Relaxed structures: RuCo2GeSi2

In RuCo2GeSi2, every Ru atom was replaced by Ni, W or Ir. Each began in the structure of RuCo2GeSi2, and the atoms and the lattice relaxed within its symmetry.

RuCo2GeSi2 (P4mm), spin-polarized, relaxed in LDA (VASP) (doubtful):
{"group": "P4mm", "cell": {"a": 2.874, "c": 8.23}, "sites": [["Co", "1a", 0, 0, 0.6823], ["Co", "1a", 0, 0, 0.9924], ["Ge", "1b", 0.5, 0.5, 0.5151], ["Ru", "1a", 0, 0, 0.322], ["Si", "1b", 0.5, 0.5, 0.15], ["Si", "1b", 0.5, 0.5, 0.8382]]}

RuCo2GeSi2 (P4mm), spin-polarized, relaxed in MS-PBEl (VASP):
{"group": "P4mm", "cell": {"a": 2.871, "c": 8.545}, "sites": [["Co", "1a", 0, 0, 0.6842], ["Co", "1a", 0, 0, 0.9944], ["Ge", "1b", 0.5, 0.5, 0.5092], ["Ru", "1a", 0, 0, 0.3201], ["Si", "1b", 0.5, 0.5, 0.1535], ["Si", "1b", 0.5, 0.5, 0.8385]]}

RuCo2GeSi2 (P4mm), spin-polarized, relaxed in HSE06 (our DFT code):
{"group": "P4mm", "cell": {"a": 2.864, "c": 8.528}, "sites": [["Co", "1a", 0, 0, 0.6837], ["Co", "1a", 0, 0, 0.9941], ["Ge", "1b", 0.5, 0.5, 0.5099], ["Ru", "1a", 0, 0, 0.3198], ["Si", "1b", 0.5, 0.5, 0.1535], ["Si", "1b", 0.5, 0.5, 0.8391]]}

RuCo2GeSi2 (P4mm), spin-polarized, relaxed in HISS (our DFT code):
{"group": "P4mm", "cell": {"a": 2.847, "c": 8.472}, "sites": [["Co", "1a", 0, 0, 0.6839], ["Co", "1a", 0, 0, 0.9937], ["Ge", "1b", 0.5, 0.5, 0.5101], ["Ru", "1a", 0, 0, 0.3199], ["Si", "1b", 0.5, 0.5, 0.1533], ["Si", "1b", 0.5, 0.5, 0.839]]}

NiCo2GeSi2 (P4mm), spin-polarized, unstable to distortion according to a learned potential, relaxed in PBEsol (our DFT code):
{"group": "P4mm", "cell": {"a": 2.793, "c": 8.588}, "sites": [["Co", "1a", 0, 0, 0.0014], ["Co", "1a", 0, 0, 0.6946], ["Ge", "1b", 0.5, 0.5, 0.5053], ["Ni", "1a", 0, 0, 0.3049], ["Si", "1b", 0.5, 0.5, 0.153], ["Si", "1b", 0.5, 0.5, 0.8407]]}

NiCo2GeSi2 (P4mm), spin-polarized, unstable to distortion according to a learned potential, relaxed in LDA (VASP):
{"group": "P4mm", "cell": {"a": 2.778, "c": 8.499}, "sites": [["Co", "1a", 0, 0, 0.0014], ["Co", "1a", 0, 0, 0.6934], ["Ge", "1b", 0.5, 0.5, 0.5054], ["Ni", "1a", 0, 0, 0.306], ["Si", "1b", 0.5, 0.5, 0.1537], ["Si", "1b", 0.5, 0.5, 0.8401]]}

NiCo2GeSi2 (P4mm), spin-polarized, unstable to distortion according to a learned potential, relaxed in HISS (our DFT code):
{"group": "P4mm", "cell": {"a": 2.76, "c": 8.666}, "sites": [["Co", "1a", 0, 0, 0.0008], ["Co", "1a", 0, 0, 0.6909], ["Ge", "1b", 0.5, 0.5, 0.5053], ["Ni", "1a", 0, 0, 0.3072], ["Si", "1b", 0.5, 0.5, 0.1559], ["Si", "1b", 0.5, 0.5, 0.8399]]}

WCo2GeSi2 (P4mm), unstable to distortion according to a learned potential, relaxed in PBEsol (our DFT code):
{"group": "P4mm", "cell": {"a": 2.893, "c": 8.63}, "sites": [["Co", "1a", 0, 0, 0.6907], ["Co", "1a", 0, 0, 0.9901], ["Ge", "1b", 0.5, 0.5, 0.5227], ["Si", "1b", 0.5, 0.5, 0.1394], ["Si", "1b", 0.5, 0.5, 0.8378], ["W", "1a", 0, 0, 0.3193]]}

WCo2GeSi2 (P4mm), unstable to distortion according to a learned potential, relaxed in LDA (VASP):
{"group": "P4mm", "cell": {"a": 2.878, "c": 8.57}, "sites": [["Co", "1a", 0, 0, 0.6902], ["Co", "1a", 0, 0, 0.9898], ["Ge", "1b", 0.5, 0.5, 0.5236], ["Si", "1b", 0.5, 0.5, 0.1389], ["Si", "1b", 0.5, 0.5, 0.8374], ["W", "1a", 0, 0, 0.3201]]}

WCo2GeSi2 (P4mm), unstable to distortion according to a learned potential, relaxed in HISS (our DFT code):
{"group": "P4mm", "cell": {"a": 2.89, "c": 8.415}, "sites": [["Co", "1a", 0, 0, 0.6887], ["Co", "1a", 0, 0, 0.9889], ["Ge", "1b", 0.5, 0.5, 0.5254], ["Si", "1b", 0.5, 0.5, 0.1388], ["Si", "1b", 0.5, 0.5, 0.8369], ["W", "1a", 0, 0, 0.3213]]}

IrCo2GeSi2 (P4mm), unstable to distortion according to a learned potential, relaxed in PBEsol (our DFT code):
{"group": "P4mm", "cell": {"a": 2.829, "c": 8.877}, "sites": [["Co", "1a", 0, 0, 0.6999], ["Co", "1a", 0, 0, 0.9947], ["Ge", "1b", 0.5, 0.5, 0.5201], ["Ir", "1a", 0, 0, 0.3057], ["Si", "1b", 0.5, 0.5, 0.1392], ["Si", "1b", 0.5, 0.5, 0.8404]]}

IrCo2GeSi2 (P4mm), unstable to distortion according to a learned potential, relaxed in LDA (VASP):
{"group": "P4mm", "cell": {"a": 2.819, "c": 8.8}, "sites": [["Co", "1a", 0, 0, 0.6993], ["Co", "1a", 0, 0, 0.9944], ["Ge", "1b", 0.5, 0.5, 0.5215], ["Ir", "1a", 0, 0, 0.307], ["Si", "1b", 0.5, 0.5, 0.1381], ["Si", "1b", 0.5, 0.5, 0.8397]]}

IrCo2GeSi2 (P4mm), unstable to distortion according to a learned potential, relaxed in MS-PBEl (VASP):
{"group": "P4mm", "cell": {"a": 2.83, "c": 8.868}, "sites": [["Co", "1a", 0, 0, 0.699], ["Co", "1a", 0, 0, 0.9952], ["Ge", "1b", 0.5, 0.5, 0.5195], ["Ir", "1a", 0, 0, 0.3067], ["Si", "1b", 0.5, 0.5, 0.1391], ["Si", "1b", 0.5, 0.5, 0.8405]]}

IrCo2GeSi2 (P4mm), unstable to distortion according to a learned potential, relaxed in HSE06 (our DFT code):
{"group": "P4mm", "cell": {"a": 2.821, "c": 8.814}, "sites": [["Co", "1a", 0, 0, 0.7007], ["Co", "1a", 0, 0, 0.9964], ["Ge", "1b", 0.5, 0.5, 0.5218], ["Ir", "1a", 0, 0, 0.305], ["Si", "1b", 0.5, 0.5, 0.1364], ["Si", "1b", 0.5, 0.5, 0.8397]]}

IrCo2GeSi2 (P4mm), unstable to distortion according to a learned potential, relaxed in HISS (our DFT code):
{"group": "P4mm", "cell": {"a": 2.803, "c": 8.732}, "sites": [["Co", "1a", 0, 0, 0.6996], ["Co", "1a", 0, 0, 0.9969], ["Ge", "1b", 0.5, 0.5, 0.5232], ["Ir", "1a", 0, 0, 0.3058], ["Si", "1b", 0.5, 0.5, 0.1351], ["Si", "1b", 0.5, 0.5, 0.8393]]}

NiCo2GeSi2 (P4mm), held on the lattice of RuCo2GeSi2, spin-polarized, relaxed in r2SCAN (our DFT code):
{"group": "P4mm", "cell": {"a": 2.866, "c": 8.559}, "sites": [["Co", "1a", 0, 0, 0.0013], ["Co", "1a", 0, 0, 0.6903], ["Ge", "1b", 0.5, 0.5, 0.503], ["Ni", "1a", 0, 0, 0.3068], ["Si", "1b", 0.5, 0.5, 0.1575], ["Si", "1b", 0.5, 0.5, 0.841]]}

NiCo2GeSi2 (P4mm), held on the lattice of RuCo2GeSi2, spin-polarized, relaxed in PBEsol (our DFT code):
{"group": "P4mm", "cell": {"a": 2.864, "c": 8.462}, "sites": [["Co", "1a", 0, 0, 0.0015], ["Co", "1a", 0, 0, 0.6938], ["Ge", "1b", 0.5, 0.5, 0.5049], ["Ni", "1a", 0, 0, 0.3054], ["Si", "1b", 0.5, 0.5, 0.154], ["Si", "1b", 0.5, 0.5, 0.8404]]}

NiCo2GeSi2 (P4mm), held on the lattice of RuCo2GeSi2, spin-polarized, relaxed in LDA (VASP):
{"group": "P4mm", "cell": {"a": 2.874, "c": 8.231}, "sites": [["Co", "1a", 0, 0, 0.0014], ["Co", "1a", 0, 0, 0.6899], ["Ge", "1b", 0.5, 0.5, 0.5048], ["Ni", "1a", 0, 0, 0.3089], ["Si", "1b", 0.5, 0.5, 0.1562], ["Si", "1b", 0.5, 0.5, 0.8388]]}

NiCo2GeSi2 (P4mm), held on the lattice of RuCo2GeSi2, spin-polarized, relaxed in HISS (our DFT code):
{"group": "P4mm", "cell": {"a": 2.847, "c": 8.474}, "sites": [["Co", "1a", 0, 0, 0.0016], ["Co", "1a", 0, 0, 0.6897], ["Ge", "1b", 0.5, 0.5, 0.5038], ["Ni", "1a", 0, 0, 0.3077], ["Si", "1b", 0.5, 0.5, 0.1575], ["Si", "1b", 0.5, 0.5, 0.8398]]}
